Relaxed structures: Ba3ScPb2O9

One point defect at a time was put into Ba3ScPb2O9: Ba vacancy (site 2 of 2); Pb vacancy. The perfect cell has 30 atoms. Its lattice was held, and the atoms relaxed.

Ba3ScPb2O9 (P-3m1), relaxed in r2SCAN (our DFT code):
{"group": "P-3m1", "cell": {"a": 5.999, "c": 7.367}, "sites": [["Ba", "1a", 0, 0, 0], ["Ba", "2d", "1/3", "2/3", 0.3352], ["O", "3e", 0, 0.5, 0], ["O", "6i", 0.1639, 0.3277, 0.6633], ["Pb", "2d", "1/3", "2/3", 0.8262], ["Sc", "1b", 0, 0, 0.5]]}

Ba3ScPb2O9 (P-3m1), relaxed in PBEsol (VASP):
{"group": "P-3m1", "cell": {"a": 5.979, "c": 7.344}, "sites": [["Ba", "1a", 0, 0, 0], ["Ba", "2d", "1/3", "2/3", 0.665], ["O", "3e", 0, 0.5, 0], ["O", "6i", 0.1633, 0.3267, 0.3374], ["Pb", "2d", "1/3", "2/3", 0.1745], ["Sc", "1b", 0, 0, 0.5]]}

Ba3ScPb2O9 (P-3m1), relaxed in SG4 (VASP):
{"group": "P-3m1", "cell": {"a": 5.981, "c": 7.346}, "sites": [["Ba", "1a", 0, 0, 0], ["Ba", "2d", "1/3", "2/3", 0.335], ["O", "3e", 0, 0.5, 0], ["O", "6i", 0.1634, 0.3267, 0.6626], ["Pb", "2d", "1/3", "2/3", 0.8256], ["Sc", "1b", 0, 0, 0.5]]}

A neutral Ba vacancy (site 2 of 2) in Ba3ScPb2O9 (P-3m1), 30-atom cell, relaxed in r2SCAN (our DFT code):
29
Lattice="5.9988 0 0 -2.9994 5.1951 0 0 0 14.734" pbc="T T T"
Ba 0 0 0.114
Pb 2.999 1.732 1.302
O 1.47 0.849 2.488
O 4.528 0.849 2.488
O 2.999 3.497 2.488
Sc 0 0 3.655
Ba 2.999 1.732 4.804
O 0 1.609 5.009
O -1.606 4.39 5.009
O 1.606 4.39 5.009
Pb 0 3.463 6.021
Ba 0 0 7.369
O -1.481 2.608 7.383
O 1.481 2.608 7.383
O 0 5.174 7.383
Pb 2.999 1.732 8.629
O 1.475 0.852 9.848
O 4.524 0.852 9.848
Ba 0 3.463 9.834
O 2.999 3.492 9.848
Sc 0 0 11.065
O 0 1.722 12.238
O -1.508 4.334 12.238
O 1.508 4.334 12.238
Ba 2.999 1.732 12.271
Pb 0 3.463 13.523
O 2.999 0.108 14.597
O 1.593 2.544 14.597
O 4.406 2.544 14.597

A neutral Ba vacancy (site 2 of 2) in Ba3ScPb2O9 (P-3m1), 30-atom cell, relaxed in PBEsol (VASP):
29
Lattice="5.9786 0 0 -2.9893 5.1777 0 0 0 14.688" pbc="T T T"
Ba 0 0 0.118
Pb 2.989 1.726 1.307
O 1.46 0.843 2.488
O 4.519 0.843 2.488
O 2.989 3.492 2.488
Sc 0 0 3.647
Ba 2.989 1.726 4.789
O 0 1.59 5.003
O -1.613 4.383 5.003
O 1.613 4.383 5.003
Pb 0 3.452 5.996
Ba 0 0 7.341
O -1.472 2.602 7.365
O 1.472 2.602 7.365
O 0 5.152 7.365
Pb 2.989 1.726 8.607
O 1.464 0.845 9.821
O 4.514 0.845 9.821
Ba 0 3.452 9.804
O 2.989 3.487 9.821
Sc 0 0 11.031
O 0 1.715 12.189
Ba 2.989 1.726 12.234
O -1.504 4.32 12.189
O 1.504 4.32 12.189
Pb 0 3.452 13.478
O 2.989 0.124 14.531
O 1.602 2.527 14.531
O 4.377 2.527 14.531

A neutral Ba vacancy (site 2 of 2) in Ba3ScPb2O9 (P-3m1), 30-atom cell, relaxed in SG4 (VASP):
29
Lattice="5.9805 0 0 -2.9903 5.1793 0 0 0 14.6914" pbc="T T T"
Ba 0 0 0.116
Pb 2.99 1.726 1.307
O 1.461 0.843 2.489
O 4.52 0.843 2.489
O 2.99 3.492 2.489
Sc 0 0 3.648
Ba 2.99 1.726 4.792
O 0 1.592 5.004
O -1.612 4.383 5.004
O 1.612 4.383 5.004
Pb 0 3.453 6
Ba 0 0 7.342
O -1.473 2.602 7.367
O 1.473 2.602 7.367
O 0 5.154 7.367
Pb 2.99 1.726 8.61
O 1.465 0.846 9.823
O 4.515 0.846 9.823
Ba 0 3.453 9.806
O 2.99 3.487 9.823
Sc 0 0 11.033
O 0 1.715 12.192
Ba 2.99 1.726 12.239
O -1.505 4.322 12.192
O 1.505 4.322 12.192
Pb 0 3.453 13.48
O 2.99 0.123 14.535
O 1.602 2.528 14.535
O 4.379 2.528 14.535

A neutral Pb vacancy in Ba3ScPb2O9 (P-3m1), 30-atom cell, relaxed in r2SCAN (our DFT code) (doubtful: the cell, or its vacuum, may be too small for this result):
29
Lattice="5.9988 0 0 -2.9994 5.1951 0 0 0 14.734" pbc="T T T"
O -1.465 2.617 0.011
O 1.465 2.617 0.011
O 0 5.155 0.011
Pb 2.999 1.732 1.203
Ba 0 3.463 2.142
O 1.53 0.884 2.503
O 4.468 0.884 2.503
O 2.999 3.428 2.503
Sc 0 0 3.274
O 0 1.062 5.183
Ba 2.999 1.732 5.207
O -2.08 4.664 5.183
O 2.08 4.664 5.183
O 2.999 0.032 7.339
O 1.528 2.581 7.339
O 4.471 2.581 7.339
Ba 0 0 7.645
Pb 2.999 1.732 8.635
Ba 0 3.463 9.579
O 1.489 0.86 9.859
O 4.509 0.86 9.859
O 2.999 3.475 9.859
Sc 0 0 11.048
Ba 2.999 1.732 12.155
O 0 1.669 12.263
O -1.554 4.36 12.263
O 1.554 4.36 12.263
Pb 0 3.463 13.357
Ba 0 0 14.476

A neutral Pb vacancy in Ba3ScPb2O9 (P-3m1), 30-atom cell, relaxed in PBEsol (VASP) (doubtful: the cell, or its vacuum, may be too small for this result):
29
Lattice="5.9786 0 0 -2.9893 5.1777 0 0 0 14.688" pbc="T T T"
O -1.456 2.611 0.023
O 1.456 2.611 0.023
O 0 5.133 0.023
Pb 2.989 1.726 1.219
Ba 0 3.452 2.12
O 1.526 0.881 2.534
O 4.452 0.881 2.534
O 2.989 3.415 2.534
Sc 0 0 3.307
O 0 1.053 5.232
Ba 2.989 1.726 5.19
O -2.077 4.651 5.232
O 2.077 4.651 5.232
O 2.989 0.016 7.261
O 1.509 2.581 7.261
O 4.47 2.581 7.261
Ba 0 0 7.64
Pb 2.989 1.726 8.567
Ba 0 3.452 9.485
O 1.481 0.855 9.81
O 4.497 0.855 9.81
O 2.989 3.467 9.81
Sc 0 0 11
Ba 2.989 1.726 12.082
O 0 1.652 12.22
O -1.558 4.351 12.22
O 1.558 4.351 12.22
Pb 0 3.452 13.307
Ba 0 0 14.414

A neutral Pb vacancy in Ba3ScPb2O9 (P-3m1), 30-atom cell, relaxed in SG4 (VASP) (doubtful: the cell, or its vacuum, may be too small for this result):
29
Lattice="5.9805 0 0 -2.9903 5.1793 0 0 0 14.6914" pbc="T T T"
O -1.458 2.611 0.018
O 1.458 2.611 0.018
O 0 5.136 0.018
Pb 2.99 1.726 1.217
Ba 0 3.453 2.108
O 1.526 0.881 2.527
O 4.455 0.881 2.527
O 2.99 3.417 2.527
Sc 0 0 3.298
O 0 1.048 5.225
Ba 2.99 1.726 5.212
O -2.082 4.655 5.225
O 2.082 4.655 5.225
O 2.99 0.019 7.271
O 1.512 2.58 7.271
O 4.469 2.58 7.271
Ba 0 0 7.644
Pb 2.99 1.726 8.579
Ba 0 3.453 9.493
O 1.48 0.855 9.816
O 4.5 0.855 9.816
O 2.99 3.47 9.816
Sc 0 0 11.006
Ba 2.99 1.726 12.091
O 0 1.654 12.224
O -1.558 4.352 12.224
O 1.558 4.352 12.224
Pb 0 3.453 13.309
Ba 0 0 14.416
